PbGe4SiN8 (I-4)

This crystal was modelled from SnGe4SiN8 (I-4; itself made from Ge3N4 by substitution) by replacing Sn by Pb.

The geometry is from r2SCAN (VASP, 520 eV cutoff) under symmetry constraints. Single-point runs followed with the hybrid HSE06 (VASP). Values from PBEsol (VASP) and the machine-learned potential PET-OMat-S follow a separate relaxation.

Computing times, on virtual CPUs of a shared AMD EPYC server
Method | k-points | One run
r2SCAN (VASP) | 5×5×5 | 4 min on 2 CPUs
PBEsol (VASP) | 5×5×5 | 3.1 min on 1 CPU
SCAN (VASP) | 5×5×5 | 2.7 min on 2 CPUs
SCAN+rVV10 (VASP) | 5×5×5 | 3.5 min on 4 CPUs
RS-DDH (VASP) | 3×3×3 | 3.9 min on 16 CPUs
HSE06 (VASP) | 3×3×3 | 4.4 min on 16 CPUs
PET-OMat-S | n/a | under 1 s on 1 CPU
One run is the wall time to compute the 14-atom cell from scratch, at fixed geometry with those k-points, plus any analysis of its bands, orbitals and charges, which differs between methods. One run of RS-DDH (VASP) leaves out the run for its permittivity. Semilocal runs correct the energies, forces and stresses of HSE06 (VASP) for a coarse k-mesh, and a single run's time leaves them out.

Spin-orbit coupling is left out of the properties listed below, though the crystal holds Pb. The HSE06 k-mesh is coarse, which can put its gap about 0.05 eV off.

{"space_group": "I-4 (No. 82)", "abc_angstrom": [6.907, 6.907, 6.99], "angles": [90, 90, 90], "sites": [["N", "8g", 0.0321, 0.2866, 0.1066], ["N", "8g", 0.4664, 0.2582, 0.17], ["Si", "2c", 0, 0.5, 0.25], ["Ge", "8g", 0.2525, 0.1176, 0.118], ["Pb", "2b", 0, 0, 0.5]]}

Si has 4 N at 1.80 Å; Ge has 4 N at 1.81 to 1.92 Å; Pb has 4 N at 2.06 Å.

Property | r2SCAN | HSE06 | PBEsol | PET-OMat-S
Band gap (eV) | 1.50 | 2.52 | 1.11 | n/a
Formation energy (eV/atom) | −0.033 | n/a | −0.041 | 0.065
Volume per atom (Å³) | 11.91 | n/a | 11.88 | 12.29
Bulk modulus (GPa) | 189 | n/a | 173 | 170
Harmonic-mean electron mass (m_e) | 0.202 | n/a | 0.186 | n/a
Harmonic-mean hole mass (m_e) | 1.42 | n/a | n/a | n/a
Shear modulus (GPa) | 85 | n/a | 77 | 86

In r2SCAN the gap is indirect; the valence edge is mainly N p; the conduction edge is mainly N s and Ge s. In GPAW, PBEsol gives a formation energy of 0.011 eV/atom (while in VASP it gives −0.041 eV/atom).

At 0 K, PBEsol finds no imaginary vibration at the zone centre.